Relaxed structures: Mn2OSe

In Mn2OSe, every Mn atom was replaced by Ca, Cu or Cd. Each began in the structure of Mn2OSe, and the atoms and the lattice relaxed within its symmetry.

Mn2OSe (Fdd2), spin-polarized, relaxed in PBEsol (doubtful: it relaxed to a cell whose proportions differ from the given one's by over 8%):
{"group": "Fdd2", "cell": {"a": 6.764, "b": 6.955, "c": 10.81}, "sites": [["Mn", "16b", 0.0454, 0.1947, 0.3739], ["O", "8a", 0, 0, 0.2471], ["Se", "8a", 0, 0, 0.7551]]}

Cu2OSe (Cc), relaxed in PBEsol (doubtful: the cells may differ in a second way, such as a distortion that only some of them made, so their differences needn't come from the stated change):
{"group": "Cc", "cell": {"a": 6.861, "b": 6.841, "c": 5.864, "beta": 122.35}, "sites": [["Cu", "4a", 0.0511, 0.3097, 0.2511], ["Cu", "4a", 0.4666, 0.3944, 0.2511], ["O", "4a", 0.36, 0.3856, 0.5009], ["Se", "4a", 0.3724, 0.1062, 0.997]]}

Cd2OSe (Fdd2), relaxed in r2SCAN:
{"group": "Fdd2", "cell": {"a": 7.932, "b": 7.934, "c": 10.962}, "sites": [["Cd", "16b", 0.0343, 0.2158, 0.125], ["O", "8a", 0, 0, 0.0001], ["Se", "8a", 0, 0, 0.5]]}

Cd2OSe (started in Fdd2), relaxed in PBEsol (doubtful: it relaxed to a cell whose proportions differ from the given one's by over 8%):
{"group": "I-42d", "cell": {"a": 5.577, "c": 10.883}, "sites": [["Cd", "8d", 0.1832, 0.75, 0.125], ["O", "4a", 0, 0, 0], ["Se", "4b", 0, 0, 0.5]]}

Cd2OSe (Fdd2), held on the lattice of Mn2OSe, relaxed in r2SCAN:
{"group": "Fdd2", "cell": {"a": 7.203, "b": 7.316, "c": 10.619}, "sites": [["Cd", "16b", 0.0316, 0.2105, 0.374], ["O", "8a", 0, 0, 0.247], ["Se", "8a", 0, 0, 0.7551]]}

Cd2OSe (Fdd2), held on the lattice of Mn2OSe, relaxed in PBEsol (doubtful: it relaxed to a cell whose proportions differ from the given one's by over 8%):
{"group": "Fdd2", "cell": {"a": 6.764, "b": 6.955, "c": 10.81}, "sites": [["Cd", "16b", 0.0145, 0.1947, 0.3734], ["O", "8a", 0, 0, 0.2339], ["Se", "8a", 0, 0, 0.7692]]}
